Crystal record: CaMgRh2N2 (Fmmm)

This crystal was derived from CaRhN (P42/mmc) by replacing 50% of the Ca by Mg in an ordered pattern.

How was it computed?
The geometry is from r2SCAN (our DFT code, 500 eV cutoff) under symmetry constraints. Values from the hybrid HSE06 (our DFT code), PBEsol (our DFT code) and the machine-learned potential PET-MAD-S 1.6 follow a separate relaxation.

Computing times, on virtual CPUs of a shared AMD EPYC server
Method | k-points | One run
r2SCAN (our DFT code) | 7×7×7 | 87 s on 1 CPU
r2SCAN (VASP) | 7×7×7 | not given
PBEsol (our DFT code) | 7×7×7 | 55 s on 1 CPU
TPSS (VASP) | 7×7×7 | not given
MS-B86bl (VASP) | 7×7×7 | not given
HSE06 (our DFT code) | 7×7×7 | 59 s on 12 CPUs
HISS (our DFT code) | 7×7×7 | 79 s on 8 CPUs
PET-MAD-S 1.6 | n/a | under 1 s on 1 CPU
One run is the wall time to compute the 12-atom cell from scratch, at fixed geometry with those k-points, plus any analysis of its bands, orbitals and charges, which differs between methods.

HSE06 tends to make a metal's bands too wide and its moments too large, so a GGA is often nearer to measurement. The density of states is a broadened average over interpolated bands, and can be 20% or more from the value at the Fermi level itself.

Where are the atoms?
Orthorhombic, Fmmm (No. 69), with a = 7.470 Å, b = 7.478 Å, c = 12.384 Å
N 8c (0, 1/4, 1/4), 8g (0.225, 0, 0)
Mg 8i (0, 0, 0.1223)
Ca 8i (0, 0, 0.3755)
Rh 8f (1/4, 1/4, 1/4), 8e (1/4, 1/4, 0)

What does the calculation predict?
Property | r2SCAN | HSE06 | PBEsol | PET-MAD-S 1.6
Formation energy (eV/atom) | −0.470 | −0.388 | −0.448 | −0.552
Volume per atom (Å³) | 14.41 | 14.40 | 14.16 | 14.34
Bulk modulus (GPa) | n/a | n/a | 129 | 142
Density of states within 0.4 eV of E_F (states/eV per atom) | 0.39 | 0.32 | 0.40 | n/a
Shear modulus (GPa) | n/a | n/a | 49 | 56
Debye temperature from elasticity (K) | n/a | n/a | 401 | 428

It has no band gap in r2SCAN, and the states at the Fermi level are mainly Rh d and N p. It has none in HSE06 or HISS either.

What is known of its stability?
At 0 K, r2SCAN finds no imaginary vibration at the zone centre, though the hybrid HISS in our DFT code finds it unstable, with imaginary vibration at the zone centre (down to 48i cm⁻¹). Its r2SCAN energy of mixing from CaRhN and MgRhN in the P42/mmc structure is +12 meV/atom.